Relaxed structures: NiMoO4

In NiMoO4, one Ni atom in 4 was replaced by Co, Zn or Se. All runs used one cell of 24 atoms, in which the atoms and the lattice relaxed.

Co substituting for Ni in NiMoO4 (P2/c), 1 in 4, spin-polarized, not the ground state, relaxed in r2SCAN:
24
Lattice="-4.5117 0 -4.8605 4.6504 0 -4.8699 -4.581 -5.6699 0.0047" pbc="T T T"
Mo -2.169 -3.887 -8.512
Ni 0.125 -0.904 -8.523
O -3.368 -4.987 -7.764
O -3.199 -2.219 -7.62
O -1.178 -3.455 -6.962
O -0.998 -0.696 -6.853
Co -4.494 -4.739 -6.077
Mo -2.196 -1.778 -6.082
O -3.398 -0.688 -5.318
O 1.171 -0.696 -5.31
O 1.351 -3.455 -5.201
O -3.233 -3.449 -5.19
O -5.789 -2.219 -4.534
O -1.21 -2.217 -4.533
O -5.621 -4.987 -4.39
O -1.043 -4.982 -4.415
Mo -2.239 -3.892 -3.647
Ni 0.048 -0.904 -3.64
O -3.434 -4.982 -2.878
O -3.267 -2.217 -2.76
O -1.244 -3.449 -2.103
O -1.079 -0.688 -1.975
Ni -4.564 -4.77 -1.212
Mo -2.281 -1.778 -1.212

Co substituting for Ni in NiMoO4 (P2/c), 1 in 4, spin-polarized, not the ground state, relaxed in PBEsol:
24
Lattice="-4.4567 0 -4.862 4.581 0 -4.8596 -4.5189 -5.6029 -0.0012" pbc="T T T"
Mo -2.151 -3.815 -8.507
Ni 0.114 -0.865 -8.515
O -3.349 -4.931 -7.746
O -3.177 -2.177 -7.64
O -1.156 -3.423 -6.934
O -0.971 -0.671 -6.854
Co -4.441 -4.689 -6.077
Mo -2.168 -1.779 -6.082
O -3.374 -0.681 -5.306
O 1.126 -0.671 -5.298
O -3.219 -3.436 -5.219
O 1.311 -3.423 -5.218
O -5.706 -2.177 -4.515
O -1.19 -2.187 -4.51
O -5.533 -4.931 -4.409
O -1.02 -4.934 -4.423
Mo -2.213 -3.823 -3.646
Ni 0.041 -0.865 -3.637
O -3.406 -4.934 -2.869
O -3.236 -2.187 -2.782
O -1.207 -3.436 -2.073
O -1.052 -0.681 -1.987
Ni -4.503 -4.741 -1.216
Mo -2.257 -1.779 -1.21

Zn substituting for Ni in NiMoO4 (P2/c), 1 in 4, spin-polarized, not the ground state, relaxed in r2SCAN:
24
Lattice="-4.5389 0 -4.8671 4.6576 0 -4.8581 -4.5982 -5.6803 -0.0045" pbc="T T T"
Mo -2.195 -3.904 -8.512
Ni 0.107 -0.913 -8.518
O -3.389 -5.014 -7.771
O -3.229 -2.235 -7.614
O -1.202 -3.47 -6.967
O -1.023 -0.712 -6.864
Zn -4.524 -4.656 -6.083
Mo -2.212 -1.776 -6.083
O -3.423 -0.689 -5.327
O 1.171 -0.712 -5.293
O 1.351 -3.47 -5.189
O -3.242 -3.442 -5.175
O -5.819 -2.235 -4.552
O -1.224 -2.219 -4.539
O -5.659 -5.014 -4.395
O -1.057 -4.99 -4.413
Mo -2.255 -3.901 -3.649
Ni 0.041 -0.913 -3.638
O -3.453 -4.99 -2.886
O -3.285 -2.219 -2.759
O -1.267 -3.442 -2.123
O -1.087 -0.689 -1.972
Ni -4.583 -4.781 -1.22
Mo -2.297 -1.776 -1.215

Zn substituting for Ni in NiMoO4 (P2/c), 1 in 4, spin-polarized, not the ground state, relaxed in PBEsol:
24
Lattice="-4.4963 0 -4.8668 4.6018 0 -4.8466 -4.5491 -5.6331 -0.0101" pbc="T T T"
Mo -2.182 -3.851 -8.504
Ni 0.098 -0.884 -8.513
O -3.371 -4.985 -7.771
O -3.219 -2.211 -7.625
O -1.191 -3.45 -6.939
O -1.006 -0.713 -6.878
Zn -4.483 -4.643 -6.081
Mo -2.195 -1.779 -6.079
O -3.408 -0.675 -5.319
O 1.138 -0.713 -5.264
O 1.323 -3.45 -5.203
O -3.218 -3.408 -5.186
O -5.748 -2.211 -4.537
O -1.206 -2.187 -4.514
O -5.595 -4.985 -4.39
O -1.036 -4.952 -4.418
Mo -2.235 -3.847 -3.648
Ni 0.034 -0.884 -3.629
O -3.434 -4.952 -2.877
O -3.264 -2.187 -2.781
O -1.252 -3.408 -2.109
O -1.062 -0.675 -1.977
Ni -4.536 -4.765 -1.224
Mo -2.275 -1.779 -1.216

Se substituting for Ni in NiMoO4 (P2/c), 1 in 4, spin-polarized, not the ground state, relaxed in r2SCAN:
24
Lattice="-4.5163 -0.0013 -4.9849 4.6287 0.0472 -4.9691 -4.6031 -5.7781 0.0183" pbc="T T T"
Mo -2.123 -3.732 -8.753
Ni 0.095 -0.833 -8.784
O -3.51 -4.995 -7.759
O -3.248 -2.238 -7.82
O -1.071 -0.725 -7.142
O -1.212 -3.436 -7.011
Se -4.429 -4.606 -6.359
Mo -2.156 -1.81 -6.283
O -3.385 -3.53 -5.47
O -3.389 -0.732 -5.488
O 1.37 -3.507 -5.406
O 1.141 -0.774 -5.301
O -5.75 -2.338 -4.654
O -1.316 -2.267 -4.653
O -1.051 -5.032 -4.53
O -5.817 -5.196 -4.17
Mo -2.269 -3.916 -3.724
Ni -0.034 -0.921 -3.641
O -3.488 -4.976 -2.99
O -3.245 -2.249 -2.807
O -1.08 -3.494 -2.175
O -1.122 -0.772 -1.922
Ni -4.627 -4.858 -1.223
Mo -2.379 -1.852 -1.216

Se substituting for Ni in NiMoO4 (P2/c), 1 in 4, spin-polarized, not the ground state, relaxed in PBEsol:
24
Lattice="-4.5077 -0.0169 -4.9588 4.5652 -0.0047 -4.8935 -4.5441 -5.7005 -0.0454" pbc="T T T"
Mo -2.114 -3.708 -8.668
Ni 0.074 -0.913 -8.696
O -3.494 -4.956 -7.762
O -3.28 -2.213 -7.78
O -1.033 -0.764 -7.067
O -1.212 -3.495 -7.024
Se -4.435 -4.672 -6.326
Mo -2.223 -1.808 -6.239
O -3.349 -3.521 -5.441
O -3.412 -0.705 -5.441
O 1.303 -3.532 -5.304
O 1.098 -0.797 -5.268
O -5.686 -2.289 -4.611
O -1.324 -2.267 -4.635
O -1.061 -5.001 -4.496
O -5.762 -5.127 -4.275
Mo -2.242 -3.871 -3.75
Ni -0.051 -0.876 -3.618
O -3.469 -4.948 -2.983
O -3.248 -2.235 -2.841
O -1.111 -3.494 -2.157
O -1.113 -0.76 -1.933
Ni -4.543 -4.838 -1.272
Mo -2.358 -1.877 -1.239
